Relaxed structures: SnPtS3Se

In SnPtS3Se, one Pt atom in 8 was replaced by Al or Bi. All runs used one cell of 48 atoms, in which the atoms and the lattice relaxed.

SnPtS3Se (C2/m), relaxed in r2SCAN+SOC:
{"group": "C2/m", "cell": {"a": 12.508, "b": 7.272, "c": 7.361, "beta": 124.46}, "sites": [["Pt", "4f", 0.25, 0.25, 0.5], ["S", "4i", 0.2473, 0, 0.7093], ["S", "8j", 0.0174, 0.2479, 0.2672], ["Se", "4i", 0.241, 0.5, 0.7293], ["Sn", "2a", 0, 0, 0], ["Sn", "2c", 0, 0, 0.5]]}

Al substituting for Pt in SnPtS3Se (C2/m), 1 in 8, relaxed in r2SCAN:
{"group": "P-1", "cell": {"a": 10.318, "b": 10.322, "c": 12.525, "alpha": 66.16, "beta": 65.97, "gamma": 88.61}, "sites": [["Al", "1e", 0.5, 0.5, 0], ["Pt", "1a", 0, 0, 0], ["Pt", "1b", 0, 0, 0.5], ["Pt", "1h", 0.5, 0.5, 0.5], ["Pt", "2i", 0.2501, 0.7499, 0.4994], ["Pt", "2i", 0.252, 0.749, 0.9992], ["S", "2i", 0.0211, 0.7698, 0.997], ["S", "2i", 0.1161, 0.1156, 0.268], ["S", "2i", 0.1168, 0.1152, 0.7681], ["S", "2i", 0.1324, 0.6342, 0.7306], ["S", "2i", 0.1372, 0.6323, 0.2308], ["S", "2i", 0.2299, 0.9796, 0.5033], ["S", "2i", 0.2711, 0.5214, 0.4947], ["S", "2i", 0.3668, 0.8642, 0.2679], ["S", "2i", 0.367, 0.8664, 0.7671], ["S", "2i", 0.3815, 0.378, 0.2402], ["S", "2i", 0.3824, 0.3838, 0.7319], ["S", "2i", 0.4831, 0.7342, 0.0017], ["Se", "2i", 0.0094, 0.7592, 0.4929], ["Se", "2i", 0.2404, 0.9897, 0.0087], ["Se", "2i", 0.2545, 0.5095, 0.9902], ["Se", "2i", 0.4901, 0.7401, 0.5086], ["Sn", "2i", 0.1254, 0.8734, 0.7505], ["Sn", "2i", 0.1317, 0.3752, 0.2462], ["Sn", "2i", 0.3757, 0.1243, 0.7505], ["Sn", "2i", 0.3793, 0.6219, 0.246]]}

Al substituting for Pt in SnPtS3Se (C2/m), 1 in 8, relaxed in PBEsol:
{"group": "P-1", "cell": {"a": 10.244, "b": 10.259, "c": 12.43, "alpha": 66.25, "beta": 66.01, "gamma": 88.64}, "sites": [["Al", "1e", 0.5, 0.5, 0], ["Pt", "1a", 0, 0, 0], ["Pt", "1b", 0, 0, 0.5], ["Pt", "1h", 0.5, 0.5, 0.5], ["Pt", "2i", 0.2498, 0.7496, 0.4993], ["Pt", "2i", 0.2527, 0.749, 0.9987], ["S", "2i", 0.0213, 0.7696, 0.9979], ["S", "2i", 0.1151, 0.1162, 0.7682], ["S", "2i", 0.1177, 0.1139, 0.2681], ["S", "2i", 0.1333, 0.6328, 0.7305], ["S", "2i", 0.137, 0.6334, 0.2301], ["S", "2i", 0.2301, 0.9794, 0.5025], ["S", "2i", 0.271, 0.5213, 0.495], ["S", "2i", 0.3653, 0.865, 0.268], ["S", "2i", 0.3686, 0.8651, 0.7667], ["S", "2i", 0.3805, 0.3851, 0.7317], ["S", "2i", 0.3838, 0.3757, 0.2409], ["S", "2i", 0.4845, 0.7353, 0], ["Se", "2i", 0.0092, 0.7597, 0.4916], ["Se", "2i", 0.2402, 0.9887, 0.01], ["Se", "2i", 0.2548, 0.51, 0.9881], ["Se", "2i", 0.4891, 0.7391, 0.5106], ["Sn", "2i", 0.1253, 0.8732, 0.7505], ["Sn", "2i", 0.1327, 0.3749, 0.2458], ["Sn", "2i", 0.3757, 0.1242, 0.7501], ["Sn", "2i", 0.3804, 0.6216, 0.2454]]}

Al substituting for Pt in SnPtS3Se (C2/m), 1 in 8, relaxed in HSE06:
{"group": "P-1", "cell": {"a": 10.317, "b": 10.321, "c": 12.454, "alpha": 65.98, "beta": 66.27, "gamma": 88.68}, "sites": [["Al", "1b", 0, 0, 0.5], ["Pt", "1a", 0, 0, 0], ["Pt", "1e", 0.5, 0.5, 0], ["Pt", "1h", 0.5, 0.5, 0.5], ["Pt", "2i", 0.2492, 0.752, 0.4991], ["Pt", "2i", 0.25, 0.7502, 0.9994], ["S", "2i", 0.0229, 0.7727, 0.9945], ["S", "2i", 0.117, 0.1163, 0.7682], ["S", "2i", 0.1211, 0.1196, 0.2591], ["S", "2i", 0.1314, 0.6385, 0.7304], ["S", "2i", 0.1358, 0.6313, 0.2305], ["S", "2i", 0.2334, 0.9814, 0.5019], ["S", "2i", 0.2712, 0.5226, 0.4966], ["S", "2i", 0.3628, 0.8678, 0.7681], ["S", "2i", 0.3675, 0.8653, 0.2672], ["S", "2i", 0.3838, 0.3849, 0.2319], ["S", "2i", 0.3862, 0.3823, 0.7317], ["S", "2i", 0.4783, 0.7283, 0.0036], ["Se", "2i", 0.0107, 0.7554, 0.4904], ["Se", "2i", 0.2388, 0.9886, 0.0086], ["Se", "2i", 0.2605, 0.5112, 0.9927], ["Se", "2i", 0.4884, 0.7389, 0.5087], ["Sn", "2i", 0.1218, 0.8792, 0.7461], ["Sn", "2i", 0.1252, 0.3682, 0.2535], ["Sn", "2i", 0.3733, 0.625, 0.2504], ["Sn", "2i", 0.3754, 0.1242, 0.7495]]}

Bi substituting for Pt in SnPtS3Se (C2/m), 1 in 8, relaxed in r2SCAN:
{"group": "P-1", "cell": {"a": 10.392, "b": 10.393, "c": 12.573, "alpha": 67.05, "beta": 66.0, "gamma": 89.92}, "sites": [["Bi", "1b", 0, 0, 0.5], ["Pt", "1a", 0, 0, 0], ["Pt", "1e", 0.5, 0.5, 0], ["Pt", "1h", 0.5, 0.5, 0.5], ["Pt", "2i", 0.2523, 0.7433, 0.5038], ["Pt", "2i", 0.2542, 0.7538, 0.0001], ["S", "2i", 0.0251, 0.7707, 0.9996], ["S", "2i", 0.1174, 0.1098, 0.7688], ["S", "2i", 0.1243, 0.1386, 0.2357], ["S", "2i", 0.1341, 0.6307, 0.7348], ["S", "2i", 0.1373, 0.637, 0.2301], ["S", "2i", 0.257, 0.9712, 0.5089], ["S", "2i", 0.2715, 0.5172, 0.4977], ["S", "2i", 0.3665, 0.8603, 0.2728], ["S", "2i", 0.3686, 0.8681, 0.7696], ["S", "2i", 0.3784, 0.3856, 0.2309], ["S", "2i", 0.3856, 0.3828, 0.7313], ["S", "2i", 0.4823, 0.7289, 0.0045], ["Se", "2i", 0.0126, 0.728, 0.497], ["Se", "2i", 0.2405, 0.9938, 0.0074], ["Se", "2i", 0.2631, 0.5169, 0.9885], ["Se", "2i", 0.492, 0.7382, 0.5091], ["Sn", "2i", 0.1233, 0.3813, 0.2451], ["Sn", "2i", 0.1279, 0.8687, 0.7547], ["Sn", "2i", 0.3748, 0.1254, 0.7495], ["Sn", "2i", 0.375, 0.6237, 0.2505]]}

Bi substituting for Pt in SnPtS3Se (C2/m), 1 in 8, relaxed in PBEsol:
{"group": "P-1", "cell": {"a": 10.322, "b": 10.332, "c": 12.467, "alpha": 113.92, "beta": 112.86, "gamma": 90.02}, "sites": [["Bi", "1a", 0, 0, 0], ["Pt", "1b", 0, 0, 0.5], ["Pt", "1e", 0.5, 0.5, 0], ["Pt", "1h", 0.5, 0.5, 0.5], ["Pt", "2i", 0.2462, 0.7458, 0.5003], ["Pt", "2i", 0.2565, 0.7479, 0.0034], ["S", "2i", 0.028, 0.7415, 0.0072], ["S", "2i", 0.1114, 0.1163, 0.7311], ["S", "2i", 0.1328, 0.6303, 0.2697], ["S", "2i", 0.137, 0.1265, 0.2657], ["S", "2i", 0.1386, 0.6345, 0.7725], ["S", "2i", 0.2292, 0.9746, 0.5002], ["S", "2i", 0.2711, 0.5177, 0.5037], ["S", "2i", 0.3621, 0.8639, 0.7306], ["S", "2i", 0.3697, 0.8651, 0.2344], ["S", "2i", 0.3839, 0.3798, 0.2691], ["S", "2i", 0.3845, 0.3846, 0.7688], ["S", "2i", 0.4831, 0.7288, 0.9986], ["Se", "2i", 0.0067, 0.7608, 0.5095], ["Se", "2i", 0.262, 0.5089, 0.0105], ["Se", "2i", 0.2722, 0.9865, 0.9946], ["Se", "2i", 0.4827, 0.7362, 0.4873], ["Sn", "2i", 0.1255, 0.3749, 0.7503], ["Sn", "2i", 0.1304, 0.8721, 0.254], ["Sn", "2i", 0.3766, 0.6251, 0.7506], ["Sn", "2i", 0.3803, 0.1234, 0.2543]]}

Bi substituting for Pt in SnPtS3Se (C2/m), 1 in 8, relaxed in r2SCAN+SOC:
{"group": "P-1", "cell": {"a": 10.393, "b": 10.394, "c": 12.574, "alpha": 67.07, "beta": 66.0, "gamma": 89.93}, "sites": [["Bi", "1b", 0, 0, 0.5], ["Pt", "1a", 0, 0, 0], ["Pt", "1e", 0.5, 0.5, 0], ["Pt", "1h", 0.5, 0.5, 0.5], ["Pt", "2i", 0.2524, 0.7429, 0.504], ["Pt", "2i", 0.2543, 0.7539, 0.0001], ["S", "2i", 0.0252, 0.7707, 0.9997], ["S", "2i", 0.1172, 0.1095, 0.769], ["S", "2i", 0.1244, 0.1392, 0.2351], ["S", "2i", 0.1342, 0.6304, 0.7349], ["S", "2i", 0.1374, 0.6373, 0.2299], ["S", "2i", 0.2573, 0.9705, 0.5092], ["S", "2i", 0.2714, 0.5169, 0.4977], ["S", "2i", 0.3664, 0.86, 0.2732], ["S", "2i", 0.3685, 0.868, 0.7698], ["S", "2i", 0.3784, 0.3857, 0.2307], ["S", "2i", 0.3857, 0.3829, 0.7311], ["S", "2i", 0.4824, 0.7289, 0.0045], ["Se", "2i", 0.0129, 0.7276, 0.4973], ["Se", "2i", 0.2407, 0.994, 0.0072], ["Se", "2i", 0.2631, 0.517, 0.9885], ["Se", "2i", 0.4922, 0.7381, 0.5091], ["Sn", "2i", 0.1232, 0.3814, 0.2449], ["Sn", "2i", 0.1278, 0.8684, 0.7548], ["Sn", "2i", 0.3748, 0.1254, 0.7493], ["Sn", "2i", 0.375, 0.6237, 0.2506]]}

Bi substituting for Pt in SnPtS3Se (C2/m), 1 in 8, relaxed in HSE06:
{"group": "P-1", "cell": {"a": 10.377, "b": 10.383, "c": 12.545, "alpha": 67.04, "beta": 65.94, "gamma": 89.84}, "sites": [["Bi", "1b", 0, 0, 0.5], ["Pt", "1a", 0, 0, 0], ["Pt", "1e", 0.5, 0.5, 0], ["Pt", "1h", 0.5, 0.5, 0.5], ["Pt", "2i", 0.2527, 0.7435, 0.5038], ["Pt", "2i", 0.2544, 0.754, 0.0001], ["S", "2i", 0.0266, 0.7721, 0.9992], ["S", "2i", 0.1177, 0.1083, 0.7696], ["S", "2i", 0.1229, 0.1396, 0.2363], ["S", "2i", 0.1341, 0.6318, 0.7341], ["S", "2i", 0.1384, 0.6367, 0.2297], ["S", "2i", 0.2555, 0.97, 0.5098], ["S", "2i", 0.2727, 0.5188, 0.497], ["S", "2i", 0.3671, 0.859, 0.2737], ["S", "2i", 0.3676, 0.8685, 0.7704], ["S", "2i", 0.3778, 0.387, 0.2302], ["S", "2i", 0.3868, 0.3825, 0.7305], ["S", "2i", 0.4812, 0.7275, 0.0051], ["Se", "2i", 0.0139, 0.7289, 0.4977], ["Se", "2i", 0.2395, 0.993, 0.0069], ["Se", "2i", 0.2641, 0.5183, 0.9889], ["Se", "2i", 0.4911, 0.7373, 0.5085], ["Sn", "2i", 0.123, 0.3817, 0.2448], ["Sn", "2i", 0.1279, 0.8683, 0.755], ["Sn", "2i", 0.3746, 0.1254, 0.7496], ["Sn", "2i", 0.3751, 0.6238, 0.2505]]}
